Monoclinic Pd3Te4 from first principles

The starting structure is a calculated one from the Alexandria database (agm002179556).

Method
The geometry is from r2SCAN (500 eV cutoff) under symmetry constraints. Values from the hybrid HSE06, PBEsol and the machine-learned potential SevenNet-0 follow a separate relaxation.

Computing times, on virtual CPUs of a shared AMD EPYC server
Method | k-points | One run
r2SCAN | 8×8×8 | 89 s on 2 CPUs
PBEsol | 8×8×8 | 1.7 min on 1 CPU
r2SCAN+SOC | 8×8×8 | 3.6 min on 4 CPUs
HSE06 | 7×7×7 | 87 s on 8 CPUs
HISS | 7×7×7 | 86 s on 8 CPUs
SevenNet-0 | n/a | under 1 s on 1 CPU
One run is the wall time to compute the 7-atom cell from scratch, at fixed geometry with those k-points, plus any analysis of its bands, orbitals and charges, which differs between methods.

HSE06 tends to make a metal's bands too wide and its moments too large, so a GGA is often nearer to measurement. The density of states is a broadened average over interpolated bands, and can be 20% or more from the value at the Fermi level itself. The k-mesh alone can make changes of about 3% in the density of states, so its trend here is hardly resolved.

Properties
Property | r2SCAN | HSE06 | PBEsol | SevenNet-0
Formation energy (eV/atom) | −0.349 | −0.439 | −0.367 | −0.386
Volume per atom (Å³) | 23.60 | 23.14 | 22.71 | 24.07
Bulk modulus (GPa) | 79 | n/a | 90 | n/a
Density of states within 0.4 eV of E_F (states/eV per atom) | 0.49 | 0.40 | 0.49 | n/a
Shear modulus (GPa) | 25 | n/a | 26 | n/a
Debye temperature from elasticity (K) | 202 | n/a | 207 | n/a

It has no band gap in r2SCAN, and the states at the Fermi level are mainly Te p and Pd d. It has none in HSE06 or HISS either.

Stability
At 0 K, SevenNet-0 finds a vibration that is very soft or unstable.

Structure
Monoclinic, C2/m (No. 12), with a = 13.211 Å, b = 4.181 Å, c = 7.003 Å, β = 121.3°
Pd 2a (0, 0, 0), 4i (0.2595, 0, 0.275)
Te 4i (0.1170, 0, 0.460), 4i (0.3650, 0, 0.023)